Relaxed structures: CsAuBr3

In CsAuBr3, a fraction x of the Br atoms was replaced by I. Every composition used one cell of 20 atoms with 12 of these sites, and the atoms and the lattice relaxed.

Cs4Au4I3Br9 (Amm2), relaxed in PBEsol (GPAW):
{"group": "Amm2", "cell": {"a": 11.322, "b": 11.201, "c": 10.978}, "sites": [["Au", "2a", 0, 0, 0.5043], ["Au", "2a", 0, 0, 0.9945], ["Au", "2b", 0.5, 0, 0.0008], ["Au", "2b", 0.5, 0, 0.5002], ["Br", "2a", 0, 0, 0.7516], ["Br", "2b", 0.5, 0, 0.2753], ["Br", "2b", 0.5, 0, 0.7255], ["Br", "4c", 0.218, 0, 0.5026], ["Br", "4c", 0.2808, 0, 0.0015], ["Br", "4d", 0, 0.2207, 0.9958], ["Cs", "8f", 0.2452, 0.2424, 0.7501], ["I", "2a", 0, 0, 0.2476], ["I", "4e", 0.5, 0.2467, 0.5]]}

Cs4Au4I7Br5 (Cmm2), relaxed in PBEsol (GPAW) (doubtful: the cells may differ in a second way, such as a distortion that only some of them made, so their differences needn't come from the stated change):
{"group": "Cmm2", "cell": {"a": 11.285, "b": 11.291, "c": 11.661}, "sites": [["Au", "2a", 0, 0, 0.0035], ["Au", "2a", 0, 0, 0.4955], ["Au", "2b", 0, 0.5, 0.4977], ["Au", "2b", 0, 0.5, 0.9991], ["Br", "2a", 0, 0, 0.2809], ["Br", "4d", 0.2192, 0.5, 0.4989], ["Br", "4e", 0, 0.2184, 0.0045], ["Cs", "4c", 0.25, 0.25, 0.2502], ["Cs", "4c", 0.25, 0.25, 0.7497], ["I", "2a", 0, 0, 0.7222], ["I", "2b", 0, 0.5, 0.2262], ["I", "2b", 0, 0.5, 0.7719], ["I", "4d", 0.2474, 0.5, 0.0001], ["I", "4e", 0, 0.2457, 0.498]]}

Cs2Au2I5Br (Fmm2), relaxed in r2SCAN (VASP) (doubtful: the cells may differ in a second way, such as a distortion that only some of them made, so their differences needn't come from the stated change):
{"group": "Fmm2", "cell": {"a": 11.574, "b": 11.951, "c": 11.976}, "sites": [["Au", "4a", 0, 0, 0.5004], ["Au", "4a", 0, 0, 0.9937], ["Br", "4a", 0, 0, 0.7877], ["Cs", "8b", 0.25, 0.25, 0.252], ["I", "4a", 0, 0, 0.2107], ["I", "8c", 0, 0.2228, 0.5021], ["I", "8d", 0.2347, 0, 0.4997]]}

Cs2Au2I5Br (Fmm2), relaxed in PBEsol (GPAW) (doubtful: the cells may differ in a second way, such as a distortion that only some of them made, so their differences needn't come from the stated change):
{"group": "Fmm2", "cell": {"a": 11.297, "b": 11.778, "c": 11.649}, "sites": [["Au", "4a", 0, 0, 0.0068], ["Au", "4a", 0, 0, 0.5001], ["Br", "4a", 0, 0, 0.2206], ["Cs", "8b", 0.25, 0.25, 0.2478], ["I", "4a", 0, 0, 0.7809], ["I", "8c", 0, 0.2259, 0.4971], ["I", "8d", 0.2451, 0, 0.5009]]}
